Relaxed structures: Sn4S5Se3

The amount of Ga in Sn4S5Se3 was varied, by putting it in place of one Sn atom (next to 4 S and 2 Se) in cells of 24 and 12 atoms. In each cell the atoms and the lattice relaxed.

Sn4S5Se3 (R3m), relaxed in WC (SIESTA):
{"group": "R3m", "cell": {"a": 7.503, "c": 18.57}, "sites": [["S", "3a", 0, 0, 0.3801], ["S", "3a", 0, 0, 0.8709], ["S", "9b", 0.171, 0.342, 0.208], ["Se", "9b", 0.1731, 0.3462, 0.7075], ["Sn", "3a", 0, 0, 0.6235], ["Sn", "9b", 0.0039, 0.5019, 0.1264]]}

Ga substituting for Sn (next to 4 S and 2 Se) in Sn4S5Se3 (R3m), 12.5% Ga, spin-polarized, relaxed in r2SCAN (VASP):
24
Lattice="-0.038 -0.0227 7.3689 -6.4007 0.0227 -3.6516 2.1422 -12.4597 3.7103" pbc="T T T"
Ga -5.295 -3.753 -1.736
S -4.304 -5.239 -0.019
Sn -2.169 -3.826 0.016
Sn -4.292 -0.847 0.001
Se -3.242 -11.675 1.819
Sn -5.34 -3.826 1.847
S -3.236 -2.33 1.83
Sn -1.053 -10.098 1.855
Se -1.033 -5.416 1.914
S 0.058 -2.389 3.643
Se 0.052 -11.702 3.713
Sn -4.306 -10.098 3.733
S -2.144 -8.672 3.721
Se -4.265 -5.416 3.78
Se -1.124 -5.491 5.487
Se -3.249 -11.702 5.619
Sn -1.076 -10.113 5.571
S 1.017 -8.598 5.61
S -3.312 -2.389 5.589
S -0.023 -11.573 7.395
S -2.089 -8.598 7.403
Sn -0.007 -7.081 7.423
S -0.003 -2.522 7.429
S 1.019 -8.624 9.2

Ga substituting for Sn (next to 4 S and 2 Se) in Sn4S5Se3 (R3m), 12.5% Ga, spin-polarized, relaxed in PBEsol (GPAW):
24
Lattice="-0.0404 -0.0288 7.2891 -6.3328 0.0288 -3.6096 2.1247 -12.338 3.6801" pbc="T T T"
Ga -5.247 -3.725 -1.729
S -4.259 -5.225 -0.017
Sn -2.144 -3.792 0.016
Sn -4.248 -0.835 0.002
Se -3.221 -11.569 1.78
Sn -1.036 -9.995 1.846
Sn -5.287 -3.792 1.83
S -3.19 -2.299 1.833
Se -1.039 -5.363 1.938
S 0.028 -2.362 3.603
Se 0.09 -11.597 3.685
Sn -4.257 -9.995 3.705
S -2.117 -8.553 3.692
Se -4.175 -5.363 3.749
Se -1.131 -5.458 5.4
Sn -1.061 -10.012 5.522
S 1.023 -8.503 5.538
S -3.267 -2.362 5.506
Se -3.226 -11.597 5.6
S -0.019 -11.493 7.326
S -2.088 -8.503 7.334
S -0.008 -2.469 7.345
Sn -0.002 -6.999 7.355
S 1.025 -8.532 9.135

Ga substituting for Sn (next to 4 S and 2 Se) in Sn4S5Se3 (R3m), 12.5% Ga, spin-polarized, relaxed in WC (SIESTA):
24
Lattice="-0.0402 -0.033 7.3662 -6.3994 0.033 -3.6483 2.151 -12.4856 3.7257" pbc="T T T"
Ga -5.295 -3.748 -1.735
S -4.312 -5.283 -0.032
Sn -2.167 -3.837 0.017
Sn -4.294 -0.847 -0.002
Se -3.253 -11.707 1.801
Sn -5.342 -3.837 1.849
Sn -1.042 -10.111 1.871
S -3.223 -2.324 1.853
Se -1.052 -5.427 1.966
S 0.023 -2.396 3.635
Se 0.097 -11.738 3.729
S -2.134 -8.652 3.739
Sn -4.298 -10.111 3.751
Se -4.211 -5.427 3.79
Se -1.139 -5.529 5.462
Sn -1.067 -10.13 5.589
S 1.041 -8.606 5.598
S -3.303 -2.396 5.555
Se -3.259 -11.738 5.666
S -0.016 -11.634 7.409
S -2.112 -8.606 7.419
Sn 0.003 -7.091 7.441
S -0.001 -2.504 7.435
S 1.044 -8.637 9.245

Ga substituting for Sn (next to 4 S and 2 Se) in Sn4S5Se3 (R3m), 25% Ga, relaxed in r2SCAN (VASP):
12
Lattice="0.0585 0.0402 -7.2306 -6.2911 0.0402 -3.5646 2.0583 6.2496 3.5651" pbc="T T T"
Se -5.255 0.814 -9.102
Se -2.009 0.844 -7.169
S -4.132 3.811 -7.158
Ga -3.094 2.513 -5.359
S -1.085 3.906 -5.41
Se -5.205 0.844 -5.324
S -2.124 0.995 -3.679
Sn -0.009 2.422 -3.633
S -4.143 3.906 -3.644
Sn -2.092 5.417 -3.623
Sn -3.142 2.422 -1.824
S -1.047 3.919 -1.814

Ga substituting for Sn (next to 4 S and 2 Se) in Sn4S5Se3 (R3m), 25% Ga, relaxed in PBEsol (GPAW):
12
Lattice="0.0918 0.0532 -7.1209 -6.2128 0.0532 -3.4809 2.0147 6.1832 3.4896" pbc="T T T"
Se -5.191 0.822 -8.99
Se -1.915 0.848 -7.039
S -4.065 3.831 -7.04
S -1.048 3.891 -5.356
Ga -3.049 2.474 -5.282
Se -5.139 0.848 -5.178
S -2.084 0.952 -3.61
Sn 0.005 2.411 -3.582
S -4.114 3.891 -3.586
Sn -2.057 5.383 -3.563
Sn -3.104 2.411 -1.787
S -1.012 3.899 -1.752

Ga substituting for Sn (next to 4 S and 2 Se) in Sn4S5Se3 (R3m), 25% Ga, relaxed in WC (SIESTA):
12
Lattice="0.0823 0.0592 -7.1991 -6.2758 0.0592 -3.5282 2.0359 6.2542 3.5263" pbc="T T T"
Se -5.248 0.834 -9.09
Se -1.938 0.864 -7.125
S -4.106 3.881 -7.112
S -1.065 3.936 -5.428
Ga -3.079 2.534 -5.333
Se -5.201 0.864 -5.241
S -2.121 0.974 -3.674
Sn -0.002 2.44 -3.623
S -4.169 3.936 -3.636
Sn -2.084 5.446 -3.61
Sn -3.137 2.44 -1.813
S -1.025 3.949 -1.775
